Relaxed structures: Sr2SeBr2

Sheets with different numbers of (0001) layers were taken from layered Sr2SeBr2, stacked as in the bulk. Indices refer to the conventional cell of the ordered crystal (R-3m). Each sheet stands free in vacuum, and its atoms and in-plane lattice relaxed.

Sr2SeBr2 (R-3m), relaxed in rVV10 (our DFT code):
{"group": "R-3m", "cell": {"a": 4.497, "c": 29.264}, "sites": [["Br", "6c", 0, 0, 0.2165], ["Se", "3a", 0, 0, 0], ["Sr", "6c", 0, 0, 0.3951]]}

Sr2SeBr2 (R-3m), relaxed in r2SCAN+D3(BJ) (our DFT code):
{"group": "R-3m", "cell": {"a": 4.472, "c": 29.516}, "sites": [["Br", "6c", 0, 0, 0.2187], ["Se", "3a", 0, 0, 0], ["Sr", "6c", 0, 0, 0.394]]}

Sr2SeBr2 (R-3m), relaxed in vdW-DF-C09 (SIESTA):
{"group": "R-3m", "cell": {"a": 4.448, "c": 29.056}, "sites": [["Br", "6c", 0, 0, 0.2167], ["Se", "3a", 0, 0, 0], ["Sr", "6c", 0, 0, 0.3948]]}

A sheet of Sr2SeBr2 (R-3m), 1 layer, relaxed in HSE06+D3 (VASP):
5
Lattice="4.4808 0 0 -2.2404 3.8804 0 0 0 19.8403" pbc="T T F"
Br 2.24 1.293 6.526
Sr 0 2.587 8.123
Se 0 0 9.92
Sr 2.24 1.293 11.717
Br 0 2.587 13.314

A sheet of Sr2SeBr2 (R-3m), 1 layer, relaxed in rVV10 (our DFT code):
5
Lattice="4.4883 0 0 -2.2441 3.8869 0 0 0 19.8403" pbc="T T F"
Br 2.244 1.296 6.482
Sr 0 2.591 8.105
Se 0 0 9.92
Sr 2.244 1.296 11.735
Br 0 2.591 13.358

A sheet of Sr2SeBr2 (R-3m), 1 layer, relaxed in r2SCAN+D3(BJ) (our DFT code):
5
Lattice="4.4696 0 0 -2.2348 3.8708 0 0 0 19.8403" pbc="T T F"
Br 2.235 1.29 6.52
Sr 0 2.581 8.123
Se 0 0 9.92
Sr 2.235 1.29 11.717
Br 0 2.581 13.32

A sheet of Sr2SeBr2 (R-3m), 1 layer, relaxed in vdW-DF-C09 (SIESTA):
5
Lattice="4.4348 0 0 -2.2174 3.8406 0 0 0 19.8403" pbc="T T F"
Br 2.217 1.28 6.512
Sr 0 2.56 8.128
Se 0 0 9.92
Sr 2.217 1.28 11.713
Br 0 2.56 13.328

A sheet of Sr2SeBr2 (R-3m), 2 layers, relaxed in HSE06+D3 (VASP):
10
Lattice="4.4887 0 0 -2.2444 3.8874 0 0 0 29.5948" pbc="T T F"
Br 2.244 1.296 6.472
Sr 0 2.592 8.061
Se 0 0 9.853
Sr 2.244 1.296 11.642
Br 0 2.592 13.219
Br 0 0 16.376
Sr 2.244 1.296 17.953
Se 0 2.592 19.741
Sr 0 0 21.533
Br 2.244 1.296 23.123

A sheet of Sr2SeBr2 (R-3m), 2 layers, relaxed in rVV10 (our DFT code):
10
Lattice="4.4931 0 0 -2.2465 3.8911 0 0 0 29.5948" pbc="T T F"
Br 2.247 1.297 6.482
Sr 0 2.594 8.102
Se 0 0 9.915
Sr 2.247 1.297 11.725
Br 0 2.594 13.339
Br 0 0 16.255
Sr 2.247 1.297 17.87
Se 0 2.594 19.68
Sr 0 0 21.493
Br 2.247 1.297 23.113

A sheet of Sr2SeBr2 (R-3m), 2 layers, relaxed in r2SCAN+D3(BJ) (our DFT code):
10
Lattice="4.4727 0 0 -2.2364 3.8735 0 0 0 29.5948" pbc="T T F"
Br 2.236 1.291 6.5
Sr 0 2.582 8.1
Se 0 0 9.894
Sr 2.236 1.291 11.686
Br 0 2.582 13.276
Br 0 0 16.318
Sr 2.236 1.291 17.909
Se 0 2.582 19.7
Sr 0 0 21.495
Br 2.236 1.291 23.094

A sheet of Sr2SeBr2 (R-3m), 2 layers, relaxed in vdW-DF-C09 (SIESTA):
10
Lattice="4.4387 0 0 -2.2193 3.844 0 0 0 29.5948" pbc="T T F"
Br 2.219 1.281 6.535
Sr 0 2.563 8.149
Se 0 0 9.941
Sr 2.219 1.281 11.732
Br 0 2.563 13.341
Br 0 0 16.254
Sr 2.219 1.281 17.863
Se 0 2.563 19.654
Sr 0 0 21.446
Br 2.219 1.281 23.06

A sheet of Sr2SeBr2 (R-3m), 3 layers, relaxed in HSE06+D3 (VASP):
15
Lattice="4.4935 0 0 -2.2467 3.8915 0 0 0 39.3492" pbc="T T F"
Br 2.247 1.297 6.478
Sr 0 2.594 8.065
Se 0 0 9.854
Sr 2.247 1.297 11.639
Br 0 2.594 13.212
Br 0 0 16.324
Sr 2.247 1.297 17.893
Se 0 2.594 19.675
Sr 0 0 21.456
Br 2.247 1.297 23.026
Br 0 2.594 26.138
Sr 0 0 27.71
Se 2.247 1.297 29.495
Sr 0 2.594 31.284
Br 0 0 32.871

A sheet of Sr2SeBr2 (R-3m), 3 layers, relaxed in rVV10 (our DFT code):
15
Lattice="4.495 0 0 -2.2475 3.8928 0 0 0 39.3492" pbc="T T F"
Br 2.248 1.298 6.488
Sr 0 2.595 8.107
Se 0 0 9.919
Sr 2.248 1.298 11.729
Br 0 2.595 13.342
Br 0 0 16.253
Sr 2.248 1.298 17.866
Se 0 2.595 19.675
Sr 0 0 21.483
Br 2.248 1.298 23.096
Br 0 2.595 26.007
Sr 0 0 27.621
Se 2.248 1.298 29.43
Sr 0 2.595 31.242
Br 0 0 32.861

A sheet of Sr2SeBr2 (R-3m), 3 layers, relaxed in r2SCAN+D3(BJ) (our DFT code):
15
Lattice="4.4751 0 0 -2.2376 3.8756 0 0 0 39.3492" pbc="T T F"
Br 2.238 1.292 6.506
Sr 0 2.584 8.104
Se 0 0 9.897
Sr 2.238 1.292 11.687
Br 0 2.584 13.275
Br 0 0 16.3
Sr 2.238 1.292 17.887
Se 0 2.584 19.675
Sr 0 0 21.462
Br 2.238 1.292 23.049
Br 0 2.584 26.074
Sr 0 0 27.662
Se 2.238 1.292 29.452
Sr 0 2.584 31.245
Br 0 0 32.843

A sheet of Sr2SeBr2 (R-3m), 3 layers, relaxed in vdW-DF-C09 (SIESTA):
15
Lattice="4.4399 0 0 -2.22 3.8451 0 0 0 39.3492" pbc="T T F"
Br 2.22 1.282 6.54
Sr 0 2.563 8.153
Se 0 0 9.944
Sr 2.22 1.282 11.735
Br 0 2.563 13.344
Br 0 0 16.273
Sr 2.22 1.282 17.883
Se 0 2.563 19.675
Sr 0 0 21.466
Br 2.22 1.282 23.076
Br 0 2.563 26.005
Sr 0 0 27.614
Se 2.22 1.282 29.405
Sr 0 2.563 31.196
Br 0 0 32.809
